Computed properties of InGa3Al2P4As2 (Cm)

This crystal was modelled from Ga2AlP2As (Cm; itself made from GaP by substitution) by replacing 25% of the Ga by In in an ordered pattern.

Method
The DFT code relaxed the cell in r2SCAN, with the DFT code's soft PAW datasets, plane waves to 500 eV, Gaussian smearing of 0.02 eV. That geometry also served for the hybrid HSE06. A copy was also relaxed with PBEsol.

Computing times, on virtual CPUs of a shared AMD EPYC server
Method | k-points | One run
r2SCAN | 6×4×6 | 2.6 min on 1 CPU
PBEsol | 6×4×6 | 1.9 min on 1 CPU
HSE06 | 4×2×4 | 82 s on 2 CPUs
One run is the wall time to compute the 12-atom cell from scratch, at fixed geometry with those k-points, plus any analysis of its bands, orbitals and charges, which differs between methods.

The formation energy's elemental references include orthorhombic P.

Structure
The crystal is monoclinic (Cm). Its primitive cell in fractional coordinates:
a, b, c = 3.966, 6.869, 10.476 Å; α, β, γ = 70.89°, 100.91°, 90°
Al 0.3307 0.3455 0.6614
Al 0.668 0.6615 0.3361
P 0.3744 0.6274 0.7488
P 0.7074 0.9558 0.4148
P 0.209 0.4624 0.4179
P 0.5469 0.7694 0.0939
In 0.0011 0.9933 0.0022
Ga 0.4983 0.5072 0.9965
Ga 0.8304 0.8271 0.6608
Ga 0.1716 0.1658 0.3431
As 0.0447 0.3034 0.0895
As 0.8676 0.1311 0.7351

Properties
Band gap (eV): r2SCAN gives 1.43, HSE06 gives 1.86, PBEsol gives 0.96
Formation energy (eV/atom): r2SCAN gives −0.529, PBEsol gives −0.380
Volume per atom (Å³): r2SCAN gives 22.02, PBEsol gives 21.87
Mean static permittivity: r2SCAN gives 11.6

In r2SCAN the gap is direct; the valence edge is mainly P p and As p; the conduction edge is mainly Ga s and P s.

Stability
At 0 K, r2SCAN finds no imaginary vibration at the zone centre. Its r2SCAN energy of mixing from Ga2AlP2As and In2AlP2As in the Cm structure is +12 meV/atom.